Relaxed structures: BaNiCu2

In BaNiCu2, every Ba atom was replaced by La or Eu. Each began in the structure of BaNiCu2, and the atoms and the lattice relaxed within its symmetry.

BaNiCu2 (R3m), relaxed in PBEsol (VASP):
{"group": "R3m", "cell": {"a": 4.171, "c": 15.847}, "sites": [["Ba", "3a", 0, 0, 0.0008], ["Cu", "3a", 0, 0, 0.5028], ["Cu", "3a", 0, 0, 0.8156], ["Ni", "3a", 0, 0, 0.1835]]}

LaNiCu2 (R3m), relaxed in PBEsol (VASP):
{"group": "R3m", "cell": {"a": 4.125, "c": 14.194}, "sites": [["Cu", "3a", 0, 0, 0.1991], ["Cu", "3a", 0, 0, 0.4953], ["La", "3a", 0, 0, 0.0008], ["Ni", "3a", 0, 0, 0.8023]]}

EuNiCu2 (R3m), spin-polarized, relaxed in r2SCAN (VASP):
{"group": "R3m", "cell": {"a": 4.111, "c": 14.664}, "sites": [["Cu", "3a", 0, 0, 0.5046], ["Cu", "3a", 0, 0, 0.8067], ["Eu", "3a", 0, 0, 0.9995], ["Ni", "3a", 0, 0, 0.1918]]}
